Relaxed structures from a DFT study of As on Be's site in BeO (P63mc)

They can include metastable forms and reference structures, such as a clean host or a free molecule. Learned potentials proposed many of the starting structures, and made any amorphous part.

A periodic cell (AsBe51O52, charge -4, atomic moments summing to 0.6 μB), relaxed in r2SCAN:
104
Lattice="6.7271 6.991 0 -2.6908 9.3213 0 4.0363 2.3303 8.741" pbc="T T T"
Be 5.772 6.611 0.104
Be -0.542 10.977 0.102
As -0.009 1.58 0.292
O 1.339 8.542 1.649
O 2.72 10.876 1.649
O 1.36 3.92 1.663
O 4.032 3.854 1.651
O 0.006 6.199 1.652
O 2.711 6.226 1.659
O 5.387 6.204 1.7
O -1.306 8.508 1.677
O 4.006 8.542 1.663
O 0.013 10.867 1.702
O 5.367 10.918 1.682
O 4.023 13.227 1.658
Be 4.048 5.423 2.14
Be 1.356 10.097 2.136
Be 2.68 3.098 2.183
Be 1.361 5.446 2.164
Be 0.016 7.75 2.176
Be 2.687 7.777 2.167
Be 5.37 7.772 2.239
Be 4.058 10.088 2.175
Be 6.722 10.092 2.178
Be 2.692 12.424 2.165
Be 5.379 12.44 2.174
Be 4.051 14.775 2.188
Be -1.321 10.066 2.259
O 6.747 8.522 2.513
O 2.685 3.092 3.831
O 4.028 5.4 3.816
O 1.357 5.463 3.804
O 0.025 7.737 3.834
O 2.67 7.772 3.826
O 1.391 10.074 3.799
O 4.057 10.088 3.83
O 2.698 12.422 3.815
O 5.38 12.454 3.821
O 4.05 14.766 3.817
O 5.239 7.698 3.94
O 6.719 10.25 3.926
O 5.524 16.983 3.948
Be 6.734 8.548 4.185
Be 2.687 6.219 4.334
Be 2.708 10.847 4.333
Be 4.055 13.222 4.343
Be 1.338 3.921 4.372
Be 4.03 3.865 4.37
Be 5.376 6.196 4.37
Be 1.348 8.533 4.371
Be 4.006 8.531 4.416
Be 0.046 10.832 4.377
Be 5.379 10.906 4.405
Be 6.736 13.199 4.372
Be 5.416 15.498 4.415
O 2.658 6.231 5.931
O 2.686 10.814 5.929
O 4.079 13.227 5.93
O 4.051 3.875 5.999
O 5.45 6.205 5.959
O 1.346 8.531 6.017
O 4.023 8.537 6.049
O 6.741 8.557 5.993
O 5.352 10.876 6.032
O 8.061 10.92 5.964
O 6.738 13.203 6
O 5.4 15.492 6.031
O 6.773 17.815 5.963
Be 2.642 3.061 6.511
Be 4.053 5.496 6.494
Be 1.35 10.098 6.55
Be 2.767 12.382 6.49
Be 8.086 12.43 6.536
Be 2.698 7.747 6.606
Be 5.414 7.769 6.558
Be 8.073 7.772 6.606
Be 4.029 10.099 6.593
Be 6.735 10.091 6.566
Be 5.371 12.419 6.631
Be 4.046 14.729 6.551
Be 6.73 14.743 6.564
O 4.051 6.031 7.899
O 8.898 9.767 7.914
O 3.249 12.116 7.891
O 6.672 5.392 8.184
O 7.933 7.597 8.172
O 2.611 7.846 8.231
O 5.437 7.846 8.216
O 4.066 9.995 8.223
O 6.647 10.104 8.212
O 5.592 12.385 8.185
O 8.128 12.436 8.168
O 6.732 14.755 8.204
O 8.105 17.117 8.187
Be 5.363 6.263 8.681
Be 4.04 8.508 8.717
Be 6.783 8.548 8.698
Be 8.092 10.843 8.683
Be 2.755 10.895 8.699
Be 5.372 10.901 8.7
Be 9.486 13.114 8.736
Be 6.777 13.188 8.714
Be 5.333 15.484 8.709
Be 8.043 15.586 8.734

A periodic cell (AsBe51O52, charge -4, atomic moments summing to 0.6 μB), relaxed in r2SCAN:
104
Lattice="6.7271 6.991 0 -2.6908 9.3213 0 4.0363 2.3303 8.741" pbc="T T T"
Be 5.742 6.627 0.103
Be 5.529 10.332 0.109
As 0.041 1.548 0.282
O 4.022 3.861 1.647
O 1.355 3.907 1.67
O -0.006 6.196 1.656
O 2.695 6.224 1.651
O 5.369 6.205 1.7
O -1.322 8.511 1.661
O 1.326 8.539 1.658
O 3.985 8.534 1.678
O 0.042 10.866 1.685
O 2.718 10.875 1.66
O 5.367 10.877 1.702
O 4.012 13.226 1.655
Be 4.032 5.426 2.142
Be 5.366 12.425 2.141
Be 2.676 3.094 2.177
Be 1.348 5.442 2.155
Be -0.007 7.747 2.178
Be 2.669 7.767 2.178
Be -1.353 10.099 2.178
Be 1.358 10.09 2.166
Be 4.045 10.081 2.199
Be 6.725 10.114 2.246
Be 2.683 12.43 2.163
Be 4.036 14.776 2.181
Be 5.343 7.764 2.251
O 6.697 8.547 2.503
O 2.674 3.094 3.832
O 4.009 5.402 3.818
O 1.344 5.465 3.8
O 0.004 7.732 3.836
O 2.65 7.774 3.828
O 1.377 10.079 3.803
O 4.048 10.086 3.844
O 2.685 12.425 3.813
O 5.363 12.451 3.817
O 4.035 14.771 3.814
O 5.222 7.693 3.944
O 6.713 10.26 3.942
O 5.502 16.999 3.918
Be 6.722 8.543 4.178
Be 2.669 6.225 4.342
Be 2.696 10.85 4.338
Be 4.04 13.226 4.334
Be 1.334 3.931 4.377
Be 4.015 3.869 4.369
Be 5.356 6.194 4.373
Be 1.328 8.536 4.374
Be 3.99 8.526 4.427
Be 0.024 10.834 4.368
Be 5.367 10.913 4.414
Be 6.722 13.192 4.37
Be 5.401 15.516 4.399
O 2.637 6.238 5.935
O 2.672 10.816 5.927
O 4.063 13.233 5.927
O 4.03 3.88 5.998
O 5.427 6.203 5.964
O 1.319 8.54 6.003
O 4.018 8.544 6.045
O 6.725 8.561 5.987
O 5.34 10.897 6.048
O 8.049 10.929 5.965
O 6.716 13.205 6.015
O 5.388 15.501 6.019
O 6.754 17.826 5.954
Be 2.622 3.066 6.512
Be 4.027 5.508 6.505
Be 1.33 10.103 6.545
Be 2.736 12.389 6.478
Be 8.08 12.436 6.547
Be 4.034 14.747 6.539
Be 2.683 7.761 6.638
Be 5.399 7.77 6.562
Be 8.06 7.784 6.598
Be 4.013 10.099 6.601
Be 6.724 10.092 6.555
Be 5.355 12.438 6.605
Be 6.721 14.759 6.565
O 3.999 6.05 7.91
O 8.871 9.778 7.914
O 3.199 12.115 7.884
O 6.699 5.387 8.171
O 7.922 7.61 8.165
O 5.422 7.832 8.21
O 2.605 7.969 8.189
O 4.074 10.014 8.233
O 6.615 10.123 8.207
O 8.086 12.396 8.185
O 5.49 12.457 8.232
O 6.725 14.76 8.205
O 8.068 17.153 8.181
Be 5.336 6.21 8.686
Be 4.009 8.494 8.705
Be 6.754 8.539 8.69
Be 8.041 10.813 8.692
Be 2.739 10.873 8.686
Be 5.348 10.889 8.725
Be 3.913 13.192 8.735
Be 6.786 13.208 8.734
Be 5.338 15.508 8.704
Be 8.047 15.603 8.719
